Relaxed structures: MnFePdSi

The amount of Pt in MnFePdSi was varied, by putting it in place of one Pd atom in cells of 32 and 16 atoms. In each cell the atoms and the lattice relaxed.

Pt substituting for Pd in MnFePdSi (F-43m), 12.5% Pt, spin-polarized, relaxed in PBEsol:
{"group": "F-43m", "cell": {"a": 11.625}, "sites": [["Fe", "4c", 0.25, 0.25, 0.25], ["Fe", "4d", 0.25, 0.25, 0.75], ["Fe", "24f", 0, 0, 0.2499], ["Mn", "16e", 0.1249, 0.1249, 0.3751], ["Mn", "16e", 0.1255, 0.1255, 0.8745], ["Pd", "4b", 0, 0, 0.5], ["Pd", "24g", 0.0002, 0.25, 0.25], ["Pt", "4a", 0, 0, 0], ["Si", "16e", 0.1251, 0.1251, 0.6251], ["Si", "16e", 0.1253, 0.1253, 0.1253]]}

Pt substituting for Pd in MnFePdSi (F-43m), 25% Pt, spin-polarized, relaxed in PBEsol:
{"group": "P-43m", "cell": {"a": 5.816}, "sites": [["Fe", "1b", 0.5, 0.5, 0.5], ["Fe", "3d", 0, 0, 0.5], ["Mn", "4e", 0.2508, 0.2508, 0.2508], ["Pd", "3c", 0, 0.5, 0.5], ["Pt", "1a", 0, 0, 0], ["Si", "4e", 0.2508, 0.2508, 0.7492]]}
